Cr2Ru3Cu (P4/mmm)

Cr2Ru3Cu was built from Cr2Rh3Cu (P4/mmm) by replacing Rh by Ru.

How was it computed?
Structure relaxed by PBEsol in the program VASP.

Computing times, on virtual CPUs of a shared Intel Xeon server
Method | k-points | One run
PBEsol (VASP) | 13×13×3 | not given
PBEsol+DMFT (w2dynamics) | 18×18×4 | 9.7 min on 16 CPUs
One run is the wall time to compute the 6-atom cell from scratch, at fixed geometry with those k-points, plus any analysis of its bands, orbitals and charges, which differs between methods. DMFT's k-points and times are for primitive cells, which can have fewer atoms, and one run covers its bands and all the iterations of its loop.

The properties listed below are for a state with no moment on Cr. The density of states is a broadened average over interpolated bands, and can be 20% or more from the value at the Fermi level itself.

Where are the atoms?
The crystal is tetragonal (P4/mmm). Its primitive cell in JSON:
{"lattice_angstrom": [[2.6515, 0.0, 0.0], [0.0, 2.6515, 0.0], [0.0, 0.0, 10.6681]], "species": ["Cr", "Cr", "Cu", "Ru", "Ru", "Ru"], "fractional": [[0.0, 0.0, 0.1685], [0.0, 0.0, 0.8315], [0.0, 0.0, 0.5], [0.5, 0.5, 0.0], [0.5, 0.5, 0.3247], [0.5, 0.5, 0.6753]]}

What does the calculation predict?
Formation energy (eV/atom): PBEsol gives 0.193
Volume per atom (Å³): PBEsol gives 12.50
Density of states at E_F (states/eV per atom): PBEsol gives 1.24

It has no band gap in PBEsol, and the states at the Fermi level are mainly Ru d and Cr d. The machine-learned potential SevenNet-0 has no result, as it relaxes the crystal to another structure. Dynamical mean-field theory (PBEsol+DMFT in w2dynamics; U = 4.5 eV and J = 0.7 eV on Cr d; U = 4.7 eV and J = 0.62 eV on Ru d) describes the paramagnet at 600 K. Such results depend on U and J. The paramagnet is a Fermi liquid. It has a mass enhancement of 1.3 and no large unscreened d moment.

What is known of its stability?
In PBEsol it is unstable against its elements.